Cu8P (I4/mmm)

The starting structure is a calculated one from the Alexandria database (agm003267001).

Method
r2SCAN: meta-GGA DFT (our DFT code), gave the structure
HSE06: hybrid DFT (our DFT code), at the r2SCAN geometry
PBEsol: plane-wave DFT (our DFT code), relaxed for itself
SevenNet-0: machine-learned potential, relaxed for itself

Computing times, on virtual CPUs of a shared AMD EPYC server
Method | k-points | One run
r2SCAN (our DFT code) | 9×9×9 | 79 s on 1 CPU
r2SCAN (VASP) | 9×9×9 | not given
PBEsol (our DFT code) | 9×9×9 | 55 s on 1 CPU
r2SCAN (our DFT code, second run) | 9×9×9 | 44 s on 1 CPU
SCAN+rVV10 (VASP) | 9×9×9 | not given
HSE06 (our DFT code) | 9×9×9 | 2.2 min on 16 CPUs
HISS (our DFT code) | 9×9×9 | 2.2 min on 16 CPUs
SevenNet-0 | n/a | under 1 s on 1 CPU
One run is the wall time to compute the 9-atom cell from scratch, at fixed geometry with those k-points, plus any analysis of its bands, orbitals and charges, which differs between methods.

The formation energy's elemental references include orthorhombic P. HSE06 tends to make a metal's bands too wide and its moments too large, so a GGA is often nearer to measurement. The density of states is a broadened average over interpolated bands, and can be 20% or more from the value at the Fermi level itself.

Structure
The crystal is tetragonal (I4/mmm). Its primitive cell in extended XYZ format, in Å:
9
Lattice="-3.7959 3.7959 1.8066 3.7959 -3.7959 1.8066 3.7959 3.7959 -1.8066" pbc="T T T"
P 0 0 0
Cu 2.537 2.537 0
Cu 1.259 1.259 1.807
Cu 1.259 -1.259 1.807
Cu -1.259 1.259 1.807
Cu 2.527 0 0
Cu 5.064 0 0
Cu 0 2.527 0
Cu 0 5.064 0

Properties
Formation energy (eV/atom): r2SCAN gives 0.006, PBEsol gives −0.015, SevenNet-0 gives −0.016
Volume per atom (Å³): r2SCAN gives 11.57, PBEsol gives 11.41, SevenNet-0 gives 11.84
Bulk modulus (GPa): PBEsol gives 166, SevenNet-0 gives 135
Density of states at E_F (states/eV per atom): r2SCAN gives 0.31, HSE06 gives 0.23, PBEsol gives 0.32
Shear modulus (GPa): PBEsol gives 49, SevenNet-0 gives 31
Debye temperature from elasticity (K): PBEsol gives 352, SevenNet-0 gives 283
Highest phonon at Γ (cm⁻¹): PBEsol gives 235, SevenNet-0 gives 197

It has no band gap in r2SCAN. It has none in HSE06 or HISS either.

Stability
At 0 K, PBEsol finds no imaginary vibration at the zone centre.